Relaxed structures: W5RuPt4

Films of W5RuPt4 were cut with (110) or (101) faces. Each has the bulk's composition, and bare surfaces. Indices refer to the conventional cell of the ordered crystal (P4/mmm). On the tetragonal axes of the simpler crystal in which Ru and Pt aren't told apart, (110) is of the type {110} and (101) is of the type {501}. The in-plane lattice was held at the bulk's, and all atoms relaxed.

W5RuPt4 (P4/mmm), relaxed in PBEsol:
{"group": "P4/mmm", "cell": {"a": 2.725, "c": 20.168}, "sites": [["Pt", "2h", 0.5, 0.5, 0.1012], ["Pt", "2h", 0.5, 0.5, 0.3032], ["Ru", "1d", 0.5, 0.5, 0.5], ["W", "1a", 0, 0, 0], ["W", "2g", 0, 0, 0.2027], ["W", "2g", 0, 0, 0.4063]]}

The (110) surface of W5RuPt4 (P4/mmm), 7.7 Å film, relaxed in r2SCAN:
40
Lattice="20.3149 0 0 0 3.8649 0 0 0 18.7751" pbc="T T F"
Pt 6.15 0 6.547
Ru 10.157 0 6.48
Pt 14.165 0 6.547
Pt 2.04 0 6.568
Pt 18.275 0 6.568
W 0 1.932 6.564
W 4.11 1.932 6.571
W 8.34 1.932 6.595
W 11.975 1.932 6.595
W 16.205 1.932 6.571
W 0 0 8.285
W 4.107 0 8.274
W 8.203 0 8.344
W 12.112 0 8.344
W 16.208 0 8.274
Pt 2.052 1.932 8.441
Pt 6.136 1.932 8.43
Ru 10.157 1.932 8.403
Pt 14.179 1.932 8.43
Pt 18.263 1.932 8.441
Pt 2.052 0 10.334
Pt 6.136 0 10.345
Pt 14.179 0 10.345
Pt 18.263 0 10.334
Ru 10.157 0 10.373
W 8.203 1.932 10.431
W 12.112 1.932 10.431
W 0 1.932 10.49
W 4.107 1.932 10.501
W 16.208 1.932 10.501
W 0 0 12.211
W 4.11 0 12.204
W 8.34 0 12.18
W 11.975 0 12.18
W 16.205 0 12.204
Pt 2.04 1.932 12.207
Pt 6.15 1.932 12.228
Pt 14.165 1.932 12.228
Pt 18.275 1.932 12.207
Ru 10.157 1.932 12.295

The (110) surface of W5RuPt4 (P4/mmm), 7.7 Å film, relaxed in PBEsol:
40
Lattice="20.168 0 0 0 3.8542 0 0 0 18.7751" pbc="T T F"
Ru 10.084 0 6.501
Pt 2.029 0 6.581
Pt 6.11 0 6.561
Pt 14.058 0 6.561
Pt 18.139 0 6.581
W 0 1.927 6.571
W 4.079 1.927 6.575
W 8.27 1.927 6.6
W 11.898 1.927 6.6
W 16.089 1.927 6.575
W 0 0 8.298
W 4.077 0 8.289
W 16.091 0 8.289
W 8.141 0 8.356
W 12.027 0 8.356
Pt 2.037 1.927 8.445
Pt 6.091 1.927 8.433
Ru 10.084 1.927 8.413
Pt 14.077 1.927 8.433
Pt 18.131 1.927 8.445
Pt 2.037 0 10.33
Pt 6.091 0 10.342
Pt 14.077 0 10.342
Pt 18.131 0 10.33
Ru 10.084 0 10.362
W 8.141 1.927 10.419
W 12.027 1.927 10.419
W 0 1.927 10.477
W 4.077 1.927 10.486
W 16.091 1.927 10.486
W 0 0 12.204
W 4.079 0 12.2
W 8.27 0 12.175
W 11.898 0 12.175
W 16.089 0 12.2
Pt 2.029 1.927 12.194
Pt 6.11 1.927 12.214
Pt 14.058 1.927 12.214
Pt 18.139 1.927 12.194
Ru 10.084 1.927 12.274

The (101) surface of W5RuPt4 (P4/mmm), 10.8 Å film, relaxed in r2SCAN:
40
Lattice="20.4979 0 0 0 2.7329 0 0 0 23.2866" pbc="T T F"
W 11.815 0 6.577
Pt 2.067 1.366 6.572
W 16.107 0 7.129
Pt 5.854 1.366 7.146
Ru 9.845 1.366 7.611
W 20.479 0 7.69
Pt 13.849 1.366 7.799
W 3.741 0 8.22
Pt 18.184 1.366 8.277
W 7.726 0 8.628
W 11.598 0 9.099
Pt 1.522 1.366 9.485
W 15.72 0 9.583
Pt 5.564 1.366 9.957
W 19.783 0 10.212
Ru 9.492 1.366 10.261
Pt 13.539 1.366 10.663
W 3.398 0 10.871
Pt 17.556 1.366 11.146
W 7.482 0 11.399
W 11.188 0 11.887
Pt 1.115 1.366 12.141
W 15.272 0 12.416
Pt 5.131 1.366 12.623
Ru 9.178 1.366 13.026
W 19.385 0 13.075
Pt 13.107 1.366 13.33
W 2.95 0 13.703
Pt 17.148 1.366 13.801
W 7.073 0 14.187
W 10.945 0 14.658
Pt 0.486 1.366 15.01
W 14.929 0 15.066
Pt 4.822 1.366 15.487
W 18.69 0 15.597
Ru 8.825 1.366 15.676
Pt 12.817 1.366 16.141
W 2.564 0 16.158
W 6.856 0 16.709
Pt 16.603 1.366 16.714

The (101) surface of W5RuPt4 (P4/mmm), 10.8 Å film, relaxed in PBEsol:
40
Lattice="20.3513 0 0 0 2.7253 0 0 0 23.2866" pbc="T T F"
W 11.74 0 6.587
Pt 2.043 1.363 6.586
W 15.989 0 7.157
Pt 5.816 1.363 7.169
Ru 9.791 1.363 7.626
W 20.32 0 7.692
Pt 13.739 1.363 7.837
W 3.711 0 8.217
Pt 18.051 1.363 8.319
W 7.68 0 8.632
W 11.521 0 9.117
Pt 1.512 1.363 9.474
W 15.607 0 9.602
Pt 5.514 1.363 9.94
W 19.64 0 10.224
Ru 9.423 1.363 10.271
Pt 13.434 1.363 10.69
W 3.365 0 10.879
Pt 17.429 1.363 11.173
W 7.418 0 11.403
W 11.119 0 11.884
Pt 1.108 1.363 12.113
W 15.172 0 12.408
Pt 5.103 1.363 12.597
Ru 9.114 1.363 13.015
W 19.248 0 13.063
Pt 13.023 1.363 13.346
W 2.93 0 13.685
Pt 17.025 1.363 13.813
W 7.016 0 14.169
W 10.857 0 14.655
Pt 0.486 1.363 14.967
W 14.826 0 15.07
Pt 4.798 1.363 15.449
W 18.568 0 15.595
Ru 8.745 1.363 15.66
W 2.548 0 16.129
Pt 12.721 1.363 16.118
W 6.797 0 16.699
Pt 16.494 1.363 16.7
